Relaxed structures: PdSe

One point defect at a time was put into PdSe: Pd vacancy; Se-on-Pd antisite. The perfect cell has 36 atoms. Its lattice was held, and the atoms relaxed.

PdSe (P-3m1), relaxed in r2SCAN (VASP):
{"group": "P-3m1", "cell": {"a": 3.832, "c": 5.794}, "sites": [["Pd", "1a", 0, 0, 0], ["Pd", "1b", 0, 0, 0.5], ["Se", "2d", "1/3", "2/3", 0.7495]]}

A neutral Pd vacancy in PdSe (P-3m1), 36-atom cell, relaxed in r2SCAN (VASP):
{"group": "R-3m", "cell": {"a": 11.496, "c": 17.381}, "sites": [["Pd", "3b", 0, 0, 0.5], ["Pd", "6c", 0, 0, 0.1611], ["Pd", "6c", 0, 0, 0.3335], ["Pd", "18f", 0, 0.3289, 0], ["Pd", "18g", 0, 0.3414, 0.5], ["Se", "18h", 0.1085, 0.5543, 0.2472], ["Se", "18h", 0.11, 0.22, 0.2502], ["Se", "18h", 0.1104, 0.2208, 0.9163]]}

A neutral Se-on-Pd antisite in PdSe (P-3m1), 36-atom cell, relaxed in r2SCAN (VASP):
{"group": "R-3m", "cell": {"a": 11.496, "c": 17.381}, "sites": [["Pd", "3b", 0, 0, 0.5], ["Pd", "6c", 0, 0, 0.1645], ["Pd", "6c", 0, 0, 0.3308], ["Pd", "18f", 0, 0.3364, 0], ["Pd", "18g", 0, 0.33, 0.5], ["Se", "3a", 0, 0, 0], ["Se", "18h", 0.1027, 0.5513, 0.5807], ["Se", "18h", 0.1098, 0.2196, 0.5838], ["Se", "18h", 0.1109, 0.5555, 0.9156]]}

A neutral Se-on-Pd antisite in PdSe (P-3m1), 36-atom cell, relaxed in PBEsol (VASP):
{"group": "R-3m", "cell": {"a": 11.468, "c": 16.924}, "sites": [["Pd", "3b", 0, 0, 0.5], ["Pd", "6c", 0, 0, 0.1633], ["Pd", "6c", 0, 0, 0.3305], ["Pd", "18f", 0, 0.3355, 0], ["Pd", "18g", 0, 0.3294, 0.5], ["Se", "3a", 0, 0, 0], ["Se", "18h", 0.1018, 0.5509, 0.5801], ["Se", "18h", 0.1098, 0.2195, 0.5839], ["Se", "18h", 0.111, 0.2221, 0.249]]}
